Relaxed structures: Co2CuSn4

Films of Co2CuSn4 were cut with (0001) or (10-11) faces. Each has the bulk's composition, and bare surfaces. Indices refer to the conventional cell of the ordered crystal (R-3m). The in-plane lattice was held at the bulk's, and all atoms relaxed.

The (0001) surface of Co2CuSn4 (R-3m), 8.7 Å film, relaxed in r2SCAN:
7
Lattice="4.1106 0 0 -2.0553 3.5599 0 0 0 19.9765" pbc="T T F"
Sn 0 0 6.552
Co 0 2.373 7.496
Sn 2.055 1.187 8.624
Cu 0 2.373 9.988
Sn 0 0 11.352
Co 0 2.373 12.48
Sn 2.055 1.187 13.425

The (0001) surface of Co2CuSn4 (R-3m), 8.7 Å film, relaxed in PBEsol:
7
Lattice="4.0862 0 0 -2.0431 3.5387 0 0 0 19.9765" pbc="T T F"
Sn 0 0 6.564
Co 0 2.359 7.506
Sn 2.043 1.18 8.651
Cu 0 2.359 9.988
Sn 0 0 11.325
Co 0 2.359 12.47
Sn 2.043 1.18 13.412
